Computed properties of ScZnSi (P-6m2)

This crystal was built from ScAuSi (P-6m2) by replacing Au by Zn.

The geometry is from PBE (our DFT code, 420 eV cutoff) under symmetry constraints. Values from the machine-learned potential PET-OMat-S, r2SCAN (our DFT code) and PBEsol (GPAW) follow a separate relaxation.

Computing times, on virtual CPUs of a shared Intel Xeon (Granite Rapids) server
Method | k-points | One run
PBE (our DFT code) | 9×9×5 | 34 s on 1 CPU
PBEsol (GPAW) | 9×9×5 | not given
r2SCAN (our DFT code) | 9×9×5 | 27 s on 1 CPU
PET-OMat-S | n/a | under 1 s on 1 CPU
One run is the wall time to compute the 6-atom cell from scratch, at fixed geometry with those k-points, plus any analysis of its bands, orbitals and charges, which differs between methods.

The density of states is a broadened average over interpolated bands, and can be 20% or more from the value at the Fermi level itself. PBE: This metal's shear constants change too much with the k-mesh or smearing to give.

Method | Formation energy (eV/atom) | Volume per atom (Å³) | Bulk modulus (GPa) | Density of states within 0.4 eV of E_F (states/eV per atom)
PBE | −0.506 | 16.56 | 90 | 0.43
PET-OMat-S | −0.507 | 16.95 | 75 | n/a
r2SCAN | −0.552 | 16.36 | 97 | 0.40
PBEsol | −0.578 | 15.94 | n/a | 0.41

It has no band gap in PBE, and the states at the Fermi level are mainly Sc d.

At 0 K, PBE finds no imaginary vibration at the zone centre.

data_ScZnSi
_symmetry_space_group_name_H-M 'P-6m2'
_symmetry_Int_Tables_number 187
_cell_length_a 4.179
_cell_length_b 4.179
_cell_length_c 3.284
_cell_angle_alpha 90
_cell_angle_beta 90
_cell_angle_gamma 120
loop_
_atom_site_label
_atom_site_fract_x
_atom_site_fract_y
_atom_site_fract_z
Si1 0.3333 0.6667 0.5
Sc1 0 0 0
Zn1 0.6667 0.3333 0.5